WRu2Cu (Ama2)

This crystal was derived from WRu2Ir (Ama2) by replacing Ir by Cu.

The DFT code relaxed the cell in r2SCAN, with the DFT code's soft PAW datasets, plane waves to 500 eV, Gaussian smearing of 0.1 eV. A copy was also relaxed with the hybrid HSE06.

Computing times, on virtual CPUs of a shared AMD EPYC server
Method | k-points | One run
r2SCAN | 9×9×9 | 2.6 min on 1 CPU
r2SCAN+SOC | 9×9×9 | 2 min on 4 CPUs
HSE06 | 7×7×7 | 90 s on 6 CPUs
One run is the wall time to compute the 8-atom cell from scratch, at fixed geometry with those k-points, plus any analysis of its bands, orbitals and charges, which differs between methods.

The resistivity is only the part that phonons cause in a perfect, ordered crystal, by the Boltzmann equation with harmonic phonons and no thermal expansion. In tests, half of 74 compounds measured 1.1 to 2 times r2SCAN's value, or 1.2 to 2.1 times PBEsol's, in part from their defects. A quarter measured more, carbides often several times as much, and a few about a third less than was computed. Spin-orbit coupling is left out, and can matter with W: in tests with Ta, W, Re, Ir and Pt, leaving it out put the resistivity 4 to 36% low. The mean over directions is the inverse of the mean conductivity, and is near a polycrystal's value. HSE06 tends to make a metal's bands too wide and its moments too large, so a GGA is often nearer to measurement.

Property | Method and value
Formation energy (eV/atom) | r2SCAN gives 0.099, HSE06 gives 0.119
Volume per atom (Å³) | r2SCAN gives 13.59, HSE06 gives 13.47
Resistivity from phonons at 300 K (mean over directions), in μΩ cm | r2SCAN gives 33.3

It has no band gap in r2SCAN, and the states at the Fermi level are mainly Ru d. It has none in HSE06 either.

At 0 K, r2SCAN finds no imaginary vibration in a supercell of 96 atoms. In r2SCAN it is unstable against its elements.

The crystal is orthorhombic (Ama2). Its primitive cell in POSCAR format:
WRu2Cu
1.0
4.3586 0 0
0 4.7333 2.6352
0 -4.7333 2.6352
Ru W Cu
4 2 2
Direct
0.75 0.6576 0.3247
0.25 0.3247 0.6576
0.75 0.674 0.8322
0.25 0.8322 0.674
0.75 0.178 0.8394
0.25 0.8394 0.178
0.75 0.1729 0.3338
0.25 0.3338 0.1729